Relaxed structures: La2AsSb

In La2AsSb, one As atom in 7 was replaced by P or Se. All runs used one cell of 28 atoms, in which the atoms and the lattice relaxed.

P substituting for As in La2AsSb (R-3m), 1 in 7, relaxed in r2SCAN (VASP):
{"group": "R-3", "cell": {"a": 11.882, "c": 22.163}, "sites": [["As", "18f", 0.0482, 0.2387, 0.1667], ["La", "6c", 0, 0, 0.2452], ["La", "18f", 0.0466, 0.2351, 0.4222], ["La", "18f", 0.0481, 0.2382, 0.9118], ["P", "3b", 0, 0, 0.5], ["Sb", "3a", 0, 0, 0], ["Sb", "18f", 0.0466, 0.2383, 0.6669]]}

P substituting for As in La2AsSb (R-3m), 1 in 7, relaxed in PBEsol (VASP):
{"group": "R-3", "cell": {"a": 11.69, "c": 21.847}, "sites": [["As", "18f", 0.0483, 0.2386, 0.1667], ["La", "6c", 0, 0, 0.245], ["La", "18f", 0.0464, 0.2348, 0.4224], ["La", "18f", 0.0481, 0.2384, 0.9116], ["P", "3b", 0, 0, 0.5], ["Sb", "3a", 0, 0, 0], ["Sb", "18f", 0.0465, 0.2383, 0.667]]}

Se substituting for As in La2AsSb (R-3m), 1 in 7, relaxed in r2SCAN (VASP):
{"group": "R-3", "cell": {"a": 11.901, "c": 22.132}, "sites": [["As", "18f", 0.0484, 0.2393, 0.1666], ["La", "6c", 0, 0, 0.2451], ["La", "18f", 0.0472, 0.2376, 0.9118], ["La", "18f", 0.0487, 0.2426, 0.4206], ["Sb", "3a", 0, 0, 0], ["Sb", "18f", 0.0479, 0.2371, 0.666], ["Se", "3b", 0, 0, 0.5]]}

Se substituting for As in La2AsSb (R-3m), 1 in 7, relaxed in PBEsol (VASP):
{"group": "R-3", "cell": {"a": 11.718, "c": 21.812}, "sites": [["As", "18f", 0.0483, 0.8091, 0.6665], ["La", "6c", 0, 0, 0.2551], ["La", "18f", 0.0473, 0.8096, 0.4117], ["La", "18f", 0.0486, 0.8069, 0.921], ["Sb", "3b", 0, 0, 0.5], ["Sb", "18f", 0.0478, 0.8106, 0.1661], ["Se", "3a", 0, 0, 0]]}
